Trigonal K2AgNiBr6 from first principles

The starting structure is a calculated one from the Open Quantum Materials Database.

We optimised the atoms and lattice with plane-wave PBEsol in our DFT code, keeping the symmetry. We then ran the hybrid HSE06 (our DFT code) on the result. For comparison we relaxed it with the machine-learned potential SevenNet-0.

Computing times, on virtual CPUs of a shared AMD EPYC server
Method | k-points | One run
PBEsol (our DFT code) | 5×5×5 | 59 s on 1 CPU
r2SCAN (our DFT code) | 5×5×5 | 58 s on 1 CPU
mBEEF (VASP) | 5×5×5 | not given
HSE06 (our DFT code) | 5×5×5 | 53 s on 8 CPUs
SevenNet-0 | n/a | under 1 s on 1 CPU
PBEsol+DMFT (w2dynamics) | 6×6×6 | not given
One run is the wall time to compute the 10-atom cell from scratch, at fixed geometry with those k-points, plus any analysis of its bands, orbitals and charges, which differs between methods. DMFT's k-points and times are for primitive cells, which can have fewer atoms, and one run covers its bands and all the iterations of its loop.

PBEsol: This metal's shear constants change too much with the k-mesh or smearing to give. The formation energy's elemental references include the Br2 molecule. HSE06 tends to make a metal's bands too wide and its moments too large, so a GGA is often nearer to measurement. The density of states is a broadened average over interpolated bands, and can be 20% or more from the value at the Fermi level itself. Bulk K2AgNiBr6 was computed with parallel spins. At its relaxed geometry under PBEsol, one antiparallel start ends within 15 meV per magnetic atom, so the true order is left open.

Formation energy (eV/atom): PBEsol gives −1.018, SevenNet-0 gives −1.011
Spin moment per atom (μB): PBEsol gives 0.08, HSE06 gives 0.10
Volume per atom (Å³): PBEsol gives 26.74, SevenNet-0 gives 29.24
Density of states at E_F (states/eV per atom): PBEsol gives 0.23, HSE06 gives 0.12
Highest phonon at Γ (cm⁻¹): PBEsol gives 220, SevenNet-0 gives 187

It has no band gap in PBEsol, and the states at the Fermi level are mainly Br p and Ni d. It has none in HSE06 either. Dynamical mean-field theory (PBEsol+DMFT in w2dynamics; U = 8.9 eV and J = 0.93 eV on Ni d; a static U of 3 eV on Br p) describes the paramagnet at 600 K. Such results depend on U and J, and some true Mott insulators stay metals. The paramagnet is a metal whose quasiparticles are damped, so its mass enhancement is rough. It has a mass enhancement of 3.8 and unscreened d moments of up to 1.1 μB.

At 0 K, SevenNet-0 finds a vibration that is very soft or unstable.

The crystal is trigonal (R-3). Its primitive cell in POSCAR format:
K2AgNiBr6
1.0
3.6556 2.1106 5.7772
-3.6556 2.1106 5.7772
0 -4.2212 5.7772
K Ni Br Ag
2 1 6 1
Direct
0.2495 0.2495 0.2495
0.7505 0.7505 0.7505
0.5 0.5 0.5
0.2677 0.69 0.7849
0.7323 0.31 0.2151
0.7849 0.2677 0.69
0.2151 0.7323 0.31
0.69 0.7849 0.2677
0.31 0.2151 0.7323
0 0 0